Relaxed structures: NbRhAu

In NbRhAu, every Au atom was replaced by Ni, Cu or Zn. Each began in the structure of NbRhAu, and the atoms and the lattice relaxed within its symmetry.

NbRhAu (I4mm), relaxed in OFR2 (VASP):
{"group": "I4mm", "cell": {"a": 3.359, "c": 8.578}, "sites": [["Au", "2a", 0, 0, 0.3213], ["Nb", "2a", 0, 0, 0.9992], ["Rh", "2a", 0, 0, 0.6433]]}

NbRhNi (I4mm), relaxed in PBEsol (our DFT code):
{"group": "I4mm", "cell": {"a": 3.185, "c": 8.224}, "sites": [["Nb", "2a", 0, 0, 0.9826], ["Ni", "2a", 0, 0, 0.3278], ["Rh", "2a", 0, 0, 0.6533]]}

NbRhNi (I4mm), relaxed in OFR2 (VASP):
{"group": "I4mm", "cell": {"a": 3.189, "c": 8.236}, "sites": [["Nb", "2a", 0, 0, 0.9824], ["Ni", "2a", 0, 0, 0.3279], ["Rh", "2a", 0, 0, 0.6535]]}

NbRhCu (I4mm), relaxed in PBEsol (our DFT code):
{"group": "I4mm", "cell": {"a": 3.25, "c": 8.164}, "sites": [["Cu", "2a", 0, 0, 0.32], ["Nb", "2a", 0, 0, 0.9918], ["Rh", "2a", 0, 0, 0.652]]}

NbRhCu (I4mm), relaxed in OFR2 (VASP):
{"group": "I4mm", "cell": {"a": 3.259, "c": 8.16}, "sites": [["Cu", "2a", 0, 0, 0.3201], ["Nb", "2a", 0, 0, 0.9919], ["Rh", "2a", 0, 0, 0.6518]]}

NbRhZn (I4mm), unstable to distortion according to a learned potential, relaxed in PBEsol (our DFT code):
{"group": "I4mm", "cell": {"a": 3.134, "c": 9.029}, "sites": [["Nb", "2a", 0, 0, 0.993], ["Rh", "2a", 0, 0, 0.6579], ["Zn", "2a", 0, 0, 0.3129]]}

NbRhZn (I4mm), unstable to distortion according to a learned potential, relaxed in OFR2 (VASP):
{"group": "I4mm", "cell": {"a": 3.153, "c": 8.968}, "sites": [["Nb", "2a", 0, 0, 0.9928], ["Rh", "2a", 0, 0, 0.6573], ["Zn", "2a", 0, 0, 0.3137]]}

NbRhNi (I4mm), held on the lattice of NbRhAu, relaxed in r2SCAN (our DFT code):
{"group": "I4mm", "cell": {"a": 3.373, "c": 8.645}, "sites": [["Nb", "2a", 0, 0, 0.9848], ["Ni", "2a", 0, 0, 0.3323], ["Rh", "2a", 0, 0, 0.6468]]}

NbRhNi (I4mm), held on the lattice of NbRhAu, relaxed in PBEsol (our DFT code):
{"group": "I4mm", "cell": {"a": 3.353, "c": 8.565}, "sites": [["Nb", "2a", 0, 0, 0.9852], ["Ni", "2a", 0, 0, 0.3314], ["Rh", "2a", 0, 0, 0.6473]]}

NbRhNi (I4mm), held on the lattice of NbRhAu, relaxed in OFR2 (VASP):
{"group": "I4mm", "cell": {"a": 3.359, "c": 8.578}, "sites": [["Nb", "2a", 0, 0, 0.9849], ["Ni", "2a", 0, 0, 0.3316], ["Rh", "2a", 0, 0, 0.6473]]}
